Cu3SnTe4 (I-42m)

This crystal was modelled from Zn3GeTe4 (I-42m) by replacing Ge by Sn, then replacing Zn by Cu.

Method
We optimised the atoms and lattice with plane-wave r2SCAN in our DFT code, keeping the symmetry. For comparison we relaxed it with the hybrid HSE06 (our DFT code), PBEsol (our DFT code) and the machine-learned potential PET-OMAD-S.

Computing times, on virtual CPUs of a shared AMD EPYC server
Method | k-points | One run
r2SCAN (our DFT code) | 8×8×8 | 3 min on 1 CPU
PBEsol (our DFT code) | 8×8×8 | 87 s on 1 CPU
mBEEF (VASP) | 8×8×8 | not given
r2SCAN+SOC (our DFT code) | 8×8×8 | 3.8 min on 2 CPUs
HSE06 (our DFT code) | 8×8×8 | 2.7 min on 16 CPUs
PET-OMAD-S | n/a | under 1 s on 1 CPU
One run is the wall time to compute the 8-atom cell from scratch, at fixed geometry with those k-points, plus any analysis of its bands, orbitals and charges, which differs between methods.

HSE06 tends to make a metal's bands too wide and its moments too large, so a GGA is often nearer to measurement. The density of states is a broadened average over interpolated bands, and can be 20% or more from the value at the Fermi level itself.

Structure
{"space_group": "I-42m (No. 121)", "abc_angstrom": [6.036, 6.036, 12.118], "angles": [90, 90, 90], "sites": [["Cu", "2a", 0, 0, 0], ["Cu", "4d", 0, 0.5, 0.25], ["Sn", "2b", 0, 0, 0.5], ["Te", "8i", 0.268, 0.268, 0.3661]]}

Properties
Property | Method and value
Formation energy (eV/atom) | r2SCAN gives −0.180, HSE06 gives −0.227, PBEsol gives −0.099, PET-OMAD-S gives −0.080
Volume per atom (Å³) | r2SCAN gives 27.59, HSE06 gives 27.85, PBEsol gives 26.88, PET-OMAD-S gives 27.08
Bulk modulus (GPa) | PBEsol gives 58, PET-OMAD-S gives 55
Density of states at E_F (states/eV per atom) | r2SCAN gives 0.42, HSE06 gives 0.37, PBEsol gives 0.40
Shear modulus (GPa) | PBEsol gives 19, PET-OMAD-S gives 16
Debye temperature from elasticity (K) | PBEsol gives 192, PET-OMAD-S gives 179

It has no band gap in r2SCAN, and the states at the Fermi level are mainly Te p and Cu d. It has none in HSE06 either.

Stability
At 0 K, r2SCAN finds no imaginary vibration at the zone centre.